Relaxed structures: Al5NPAs3

Hydrostatic pressure was applied to Al5NPAs3. The atoms and the lattice relaxed at each pressure.

Al5NPAs3 (R3m), unstable to distortion according to a learned potential, relaxed in HSE06 (VASP):
{"group": "R3m", "cell": {"a": 3.814, "c": 46.857}, "sites": [["Al", "3a", 0, 0, 0.0058], ["Al", "3a", 0, 0, 0.1955], ["Al", "3a", 0, 0, 0.4064], ["Al", "3a", 0, 0, 0.6006], ["Al", "3a", 0, 0, 0.7898], ["As", "3a", 0, 0, 0.1435], ["As", "3a", 0, 0, 0.5485], ["As", "3a", 0, 0, 0.9536], ["N", "3a", 0, 0, 0.7498], ["P", "3a", 0, 0, 0.3564]]}

Al5NPAs3 (R3m), unstable to distortion according to a learned potential, relaxed in PBEsol (VASP):
{"group": "R3m", "cell": {"a": 3.815, "c": 46.964}, "sites": [["Al", "3a", 0, 0, 0.0059], ["Al", "3a", 0, 0, 0.1954], ["Al", "3a", 0, 0, 0.4065], ["Al", "3a", 0, 0, 0.6006], ["Al", "3a", 0, 0, 0.7896], ["As", "3a", 0, 0, 0.1435], ["As", "3a", 0, 0, 0.5486], ["As", "3a", 0, 0, 0.9538], ["N", "3a", 0, 0, 0.7495], ["P", "3a", 0, 0, 0.3564]]}

Al5NPAs3 (R3m), unstable to distortion according to a learned potential, relaxed in r2SCAN (VASP):
{"group": "R3m", "cell": {"a": 3.817, "c": 46.849}, "sites": [["Al", "3a", 0, 0, 0.21], ["Al", "3a", 0, 0, 0.3994], ["Al", "3a", 0, 0, 0.5936], ["Al", "3a", 0, 0, 0.8044], ["Al", "3a", 0, 0, 0.9943], ["As", "3a", 0, 0, 0.0464], ["As", "3a", 0, 0, 0.4515], ["As", "3a", 0, 0, 0.8564], ["N", "3a", 0, 0, 0.2501], ["P", "3a", 0, 0, 0.6437]]}

Al5NPAs3 (R3m), unstable to distortion according to a learned potential, relaxed in optPBE-vdW (VASP):
{"group": "R3m", "cell": {"a": 3.862, "c": 47.367}, "sites": [["Al", "3a", 0, 0, 0.2102], ["Al", "3a", 0, 0, 0.3993], ["Al", "3a", 0, 0, 0.5937], ["Al", "3a", 0, 0, 0.8045], ["Al", "3a", 0, 0, 0.9941], ["As", "3a", 0, 0, 0.0463], ["As", "3a", 0, 0, 0.4514], ["As", "3a", 0, 0, 0.8565], ["N", "3a", 0, 0, 0.2502], ["P", "3a", 0, 0, 0.6438]]}

Al5NPAs3 (R3m), at 1.5 GPa, relaxed in HSE06 (VASP):
{"group": "R3m", "cell": {"a": 3.791, "c": 46.652}, "sites": [["Al", "3a", 0, 0, 0.0058], ["Al", "3a", 0, 0, 0.1955], ["Al", "3a", 0, 0, 0.4064], ["Al", "3a", 0, 0, 0.6006], ["Al", "3a", 0, 0, 0.7898], ["As", "3a", 0, 0, 0.1435], ["As", "3a", 0, 0, 0.5486], ["As", "3a", 0, 0, 0.9537], ["N", "3a", 0, 0, 0.7497], ["P", "3a", 0, 0, 0.3564]]}

Al5NPAs3 (R3m), at 1.5 GPa, relaxed in PBEsol (VASP):
{"group": "R3m", "cell": {"a": 3.791, "c": 46.746}, "sites": [["Al", "3a", 0, 0, 0.0059], ["Al", "3a", 0, 0, 0.1954], ["Al", "3a", 0, 0, 0.4066], ["Al", "3a", 0, 0, 0.6006], ["Al", "3a", 0, 0, 0.7896], ["As", "3a", 0, 0, 0.1435], ["As", "3a", 0, 0, 0.5487], ["As", "3a", 0, 0, 0.9539], ["N", "3a", 0, 0, 0.7494], ["P", "3a", 0, 0, 0.3565]]}

Al5NPAs3 (R3m), at 1.5 GPa, relaxed in r2SCAN (VASP):
{"group": "R3m", "cell": {"a": 3.795, "c": 46.638}, "sites": [["Al", "3a", 0, 0, 0.0057], ["Al", "3a", 0, 0, 0.1956], ["Al", "3a", 0, 0, 0.4064], ["Al", "3a", 0, 0, 0.6006], ["Al", "3a", 0, 0, 0.7899], ["As", "3a", 0, 0, 0.1436], ["As", "3a", 0, 0, 0.5486], ["As", "3a", 0, 0, 0.9536], ["N", "3a", 0, 0, 0.7497], ["P", "3a", 0, 0, 0.3563]]}

Al5NPAs3 (R3m), at 1.5 GPa, relaxed in optPBE-vdW (VASP):
{"group": "R3m", "cell": {"a": 3.836, "c": 47.112}, "sites": [["Al", "3a", 0, 0, 0.2102], ["Al", "3a", 0, 0, 0.3993], ["Al", "3a", 0, 0, 0.5937], ["Al", "3a", 0, 0, 0.8045], ["Al", "3a", 0, 0, 0.9941], ["As", "3a", 0, 0, 0.0462], ["As", "3a", 0, 0, 0.4514], ["As", "3a", 0, 0, 0.8565], ["N", "3a", 0, 0, 0.2504], ["P", "3a", 0, 0, 0.6437]]}

Al5NPAs3 (R3m), at 3 GPa, relaxed in HSE06 (VASP):
{"group": "R3m", "cell": {"a": 3.77, "c": 46.459}, "sites": [["Al", "3a", 0, 0, 0.2103], ["Al", "3a", 0, 0, 0.3994], ["Al", "3a", 0, 0, 0.5935], ["Al", "3a", 0, 0, 0.8045], ["Al", "3a", 0, 0, 0.9942], ["As", "3a", 0, 0, 0.0462], ["As", "3a", 0, 0, 0.4514], ["As", "3a", 0, 0, 0.8564], ["N", "3a", 0, 0, 0.2504], ["P", "3a", 0, 0, 0.6436]]}

Al5NPAs3 (R3m), at 3 GPa, relaxed in PBEsol (VASP):
{"group": "R3m", "cell": {"a": 3.769, "c": 46.541}, "sites": [["Al", "3a", 0, 0, 0.0059], ["Al", "3a", 0, 0, 0.1954], ["Al", "3a", 0, 0, 0.4066], ["Al", "3a", 0, 0, 0.6006], ["Al", "3a", 0, 0, 0.7895], ["As", "3a", 0, 0, 0.1435], ["As", "3a", 0, 0, 0.5487], ["As", "3a", 0, 0, 0.954], ["N", "3a", 0, 0, 0.7492], ["P", "3a", 0, 0, 0.3566]]}

Al5NPAs3 (R3m), at 3 GPa, relaxed in r2SCAN (VASP):
{"group": "R3m", "cell": {"a": 3.774, "c": 46.442}, "sites": [["Al", "3a", 0, 0, 0.2102], ["Al", "3a", 0, 0, 0.3994], ["Al", "3a", 0, 0, 0.5936], ["Al", "3a", 0, 0, 0.8045], ["Al", "3a", 0, 0, 0.9943], ["As", "3a", 0, 0, 0.0463], ["As", "3a", 0, 0, 0.4514], ["As", "3a", 0, 0, 0.8564], ["N", "3a", 0, 0, 0.2504], ["P", "3a", 0, 0, 0.6436]]}

Al5NPAs3 (R3m), at 3 GPa, relaxed in optPBE-vdW (VASP):
{"group": "R3m", "cell": {"a": 3.812, "c": 46.88}, "sites": [["Al", "3a", 0, 0, 0.0059], ["Al", "3a", 0, 0, 0.1955], ["Al", "3a", 0, 0, 0.4063], ["Al", "3a", 0, 0, 0.6007], ["Al", "3a", 0, 0, 0.7897], ["As", "3a", 0, 0, 0.1435], ["As", "3a", 0, 0, 0.5487], ["As", "3a", 0, 0, 0.9538], ["N", "3a", 0, 0, 0.7495], ["P", "3a", 0, 0, 0.3563]]}

Al5NPAs3 (R3m), at 6 GPa, relaxed in HSE06 (VASP):
{"group": "R3m", "cell": {"a": 3.731, "c": 46.113}, "sites": [["Al", "3a", 0, 0, 0.2104], ["Al", "3a", 0, 0, 0.3995], ["Al", "3a", 0, 0, 0.5935], ["Al", "3a", 0, 0, 0.8046], ["Al", "3a", 0, 0, 0.9942], ["As", "3a", 0, 0, 0.0461], ["As", "3a", 0, 0, 0.4513], ["As", "3a", 0, 0, 0.8564], ["N", "3a", 0, 0, 0.2506], ["P", "3a", 0, 0, 0.6435]]}

Al5NPAs3 (R3m), at 6 GPa, relaxed in PBEsol (VASP):
{"group": "R3m", "cell": {"a": 3.728, "c": 46.175}, "sites": [["Al", "3a", 0, 0, 0.0059], ["Al", "3a", 0, 0, 0.1953], ["Al", "3a", 0, 0, 0.4067], ["Al", "3a", 0, 0, 0.6006], ["Al", "3a", 0, 0, 0.7894], ["As", "3a", 0, 0, 0.1436], ["As", "3a", 0, 0, 0.5488], ["As", "3a", 0, 0, 0.9541], ["N", "3a", 0, 0, 0.749], ["P", "3a", 0, 0, 0.3567]]}

Al5NPAs3 (R3m), at 6 GPa, relaxed in r2SCAN (VASP):
{"group": "R3m", "cell": {"a": 3.735, "c": 46.092}, "sites": [["Al", "3a", 0, 0, 0.2102], ["Al", "3a", 0, 0, 0.3995], ["Al", "3a", 0, 0, 0.5936], ["Al", "3a", 0, 0, 0.8045], ["Al", "3a", 0, 0, 0.9943], ["As", "3a", 0, 0, 0.0462], ["As", "3a", 0, 0, 0.4513], ["As", "3a", 0, 0, 0.8563], ["N", "3a", 0, 0, 0.2506], ["P", "3a", 0, 0, 0.6436]]}

Al5NPAs3 (R3m), at 6 GPa, relaxed in optPBE-vdW (VASP):
{"group": "R3m", "cell": {"a": 3.769, "c": 46.48}, "sites": [["Al", "3a", 0, 0, 0.2104], ["Al", "3a", 0, 0, 0.3994], ["Al", "3a", 0, 0, 0.5936], ["Al", "3a", 0, 0, 0.8046], ["Al", "3a", 0, 0, 0.9941], ["As", "3a", 0, 0, 0.046], ["As", "3a", 0, 0, 0.4512], ["As", "3a", 0, 0, 0.8564], ["N", "3a", 0, 0, 0.2508], ["P", "3a", 0, 0, 0.6436]]}
